Relaxed structures: ZrMoN2

Films of ZrMoN2 with (11-20) faces were cut to different thicknesses. Each has the bulk's composition, and bare surfaces. The in-plane lattice was held at the bulk's, and all atoms relaxed.

The (11-20) surface of ZrMoN2 (P-6m2), 7.5 Å film, relaxed in PBEsol (Quantum ESPRESSO):
20
Lattice="5.5793 0 0 0 5.1579 0 0 0 18.962" pbc="T T F"
Zr 0 1.079 6.437
N 1.48 2.528 6.545
N 4.1 2.528 6.545
Mo 2.79 4.04 6.764
Zr 0 3.502 7.903
N 1.46 0.035 7.988
N 4.119 0.035 7.988
Mo 2.79 1.624 7.981
Zr 0 0.943 9.481
N 1.475 2.608 9.481
N 4.104 2.608 9.481
Mo 2.79 4.362 9.481
N 1.46 0.035 10.974
N 4.119 0.035 10.974
Mo 2.79 1.624 10.982
Zr 0 3.502 11.059
Mo 2.79 4.04 12.198
N 1.48 2.528 12.417
N 4.1 2.528 12.417
Zr 0 1.079 12.525
